Relaxed structures: Nd2O3

In Nd2O3, every Nd atom was replaced by La, Pr or Dy. Each began in the structure of Nd2O3, and the atoms and the lattice relaxed within its symmetry.

La2O3 (P-3m1), held on the lattice of Nd2O3, relaxed in PBEsol (VASP):
{"group": "P-3m1", "cell": {"a": 3.753, "c": 5.92}, "sites": [["La", "2d", "1/3", "2/3", 0.2406], ["O", "1a", 0, 0, 0], ["O", "2d", "1/3", "2/3", 0.6435]]}
